Computed properties of TlTiPSe5 (C2/m)

The starting structure is that of TlTiPS5 (P-1), with S replaced by Se.

VASP relaxed the cell in PBE, with PBE PAW potentials (P, Ti_sv, Se, Tl_d), a 450 eV cutoff, Gaussian smearing of 0.02 eV. That geometry also served for the hybrid PBE0 (VASP) and r2SCAN (GPAW). A copy was also relaxed with the machine-learned potential PET-OMAD-S.

Computing times, on virtual CPUs of a shared server
Method | k-points | One run
PBE (VASP) | 4×4×3 | not given
r2SCAN (GPAW) | 4×4×3 | 34 min on 8 CPUs
PBE0 (VASP) | 2×2×2 | not given
PET-OMAD-S | n/a | under 1 s on 1 CPU
One run is the wall time to compute the 16-atom cell from scratch, at fixed geometry with those k-points, plus any analysis of its bands, orbitals and charges, which differs between methods.

Spin-orbit coupling is left out of the properties listed below, though the crystal holds Tl. The formation energy's elemental references include orthorhombic P.

Monoclinic, C2/m (No. 12), with a = 19.157 Å, b = 7.390 Å, c = 6.961 Å, β = 101.3°
P 4i (0.1356, 0, 0.729)
Ti 4h (0, 0.274, 1/2)
Se 8j (0.4168, 0.258, 0.163), 4i (0.5614, 0, 0.333), 4i (0.0838, 0, 0.407), 4i (0.7498, 0, 0.213)
Tl 4i (0.2935, 0, 0.287)

Ti has 6 Se at 2.46 to 2.74 Å; Tl has 4 Se at 3.28 to 3.44 Å; P has 4 Se at 2.15 to 2.26 Å.

Method | Band gap (eV) | Formation energy (eV/atom) | Volume per atom (Å³)
PBE | 0.89 | −0.577 | 30.20
PBE0 | 2.38 | n/a | n/a
PET-OMAD-S | n/a | −0.541 | 26.39
r2SCAN | 1.10 | n/a | n/a

In PBE the gap is indirect; the valence edge is mainly Se p; the conduction edge is mainly Ti d.

At 0 K, PET-OMAD-S finds almost no stiffness against one strain.